Computed properties of RbTlCdSe2 (C2/m)

The starting structure is a calculated one from the Alexandria database (agm004992395).

Method
PBEsol: plane-wave DFT (our DFT code), gave the structure
HSE06: hybrid DFT (our DFT code), at the PBEsol geometry
PET-OMat-S+D3(BJ): machine-learned potential, relaxed for itself
r2SCAN: meta-GGA DFT (VASP), at the PBEsol geometry

Computing times, on virtual CPUs of a shared AMD EPYC server
Method | k-points | One run
PBEsol (our DFT code) | 6×6×6 | 1.9 min on 1 CPU
r2SCAN (VASP) | 6×6×6 | not given
HISS (our DFT code) | 4×4×4 | 72 s on 4 CPUs
HSE06 (our DFT code) | 4×4×4 | 54 s on 4 CPUs
PET-OMat-S+D3(BJ) | n/a | under 1 s on 1 CPU
One run is the wall time to compute the 10-atom cell from scratch, at fixed geometry with those k-points, plus any analysis of its bands, orbitals and charges, which differs between methods. Semilocal runs correct the energies, forces and stresses of HISS (our DFT code) and HSE06 (our DFT code) for a coarse k-mesh, and a single run's time leaves them out.

Spin-orbit coupling is left out of the properties listed below, though the crystal holds Tl. The HSE06 k-mesh is coarse, which can put its gap about 0.05 eV off.

Structure
The crystal is monoclinic, C2/m (No. 12), with a = 17.495 Å, b = 4.400 Å, c = 9.736 Å, β = 119.0°. Its sites are Se 4i (0.1104, 0, 0.737), 4i (0.6220, 0, 0.354); Rb 4i (0.2363, 0, 0.251); Cd 4i (0.0677, 0, 0.433); Tl 4i (0.4355, 0, 0.105).

Properties
Property | PBEsol | HSE06 | PET-OMat-S+D3(BJ) | r2SCAN
Band gap (eV) | 1.27 | 1.97 | n/a | 1.60
Formation energy (eV/atom) | −0.684 | n/a | −0.706 | n/a
Volume per atom (Å³) | 32.76 | n/a | 32.60 | n/a
Bulk modulus (GPa) | 13 | n/a | 17 | n/a
Harmonic-mean electron mass (m_e) | 0.586 | 0.569 | n/a | 0.579
Harmonic-mean hole mass (m_e) | 0.97 | 1.00 | n/a | 1.04
Shear modulus (GPa) | 7 | n/a | 9 | n/a
Debye temperature from elasticity (K) | 116 | n/a | 129 | n/a
Highest TO phonon at Γ (cm⁻¹) | 170 | n/a | 170 | n/a

In PBEsol the gap is indirect; the valence edge is mainly Se p.

Stability
At 0 K, PBEsol finds no imaginary vibration at the zone centre.